FePt3Co12 (P4/mmm)

FePt3Co12 was derived from FePt3Ni12 (P4/mmm) by replacing Ni by Co.

How was it computed?
Structure relaxed by PBEsol in the program VASP. Relaxed separately: the machine-learned potential MACE-MPA-0.

Computing times, on virtual CPUs of a shared Intel Xeon server
Method | k-points | One run
PBEsol (VASP) | 9×9×2 | not given
MACE-MPA-0 | n/a | under 1 s on 1 CPU
PBEsol+DMFT (w2dynamics) | 10×10×2 | 22 min on 16 CPUs
One run is the wall time to compute the 16-atom cell from scratch, at fixed geometry with those k-points, plus any analysis of its bands, orbitals and charges, which differs between methods. DMFT's k-points and times are for primitive cells, which can have fewer atoms, and one run covers its bands and all the iterations of its loop.

The density of states is a broadened average over interpolated bands, and can be 20% or more from the value at the Fermi level itself. The spins were started parallel, and another order may lie lower.

Where are the atoms?
The crystal is tetragonal (P4/mmm). Its primitive cell in POSCAR format:
FePt3Co12
1.0
3.5769 0 0
0 3.5769 0
0 0 14.2979
Fe Co Pt
1 12 3
Direct
0 0 0
0.5 0.5 0
0.5 0.5 0.5
0.5 0.5 0.2461
0.5 0.5 0.7539
0 0.5 0.1182
0 0.5 0.8818
0.5 0 0.1182
0.5 0 0.8818
0 0.5 0.3726
0 0.5 0.6274
0.5 0 0.3726
0.5 0 0.6274
0 0 0.5
0 0 0.2454
0 0 0.7546

What does the calculation predict?
Property | Method and value
Formation energy (eV/atom) | PBEsol gives −0.019, MACE-MPA-0 gives −0.027
Spin moment per atom (μB) | PBEsol gives 1.49
Volume per atom (Å³) | PBEsol gives 11.43, MACE-MPA-0 gives 12.02
Bulk modulus (GPa) | MACE-MPA-0 gives 201
Density of states within 0.4 eV of E_F (states/eV per atom) | PBEsol gives 1.20

It has no band gap in PBEsol, and the states at the Fermi level are mainly Co d. Dynamical mean-field theory (PBEsol+DMFT in w2dynamics; U = 7.3 eV and J = 0.88 eV on Co d; U = 6.6 eV and J = 0.82 eV on Fe d) describes the paramagnet at 600 K. Such results depend on U and J. The paramagnet is a metal whose carriers scatter off the localised d electrons of Fe, so no mass enhancement is given. It has unscreened d moments of up to 1.8 μB.

What is known of its stability?
At 0 K, MACE-MPA-0 finds no imaginary vibration in a supercell of 64 atoms.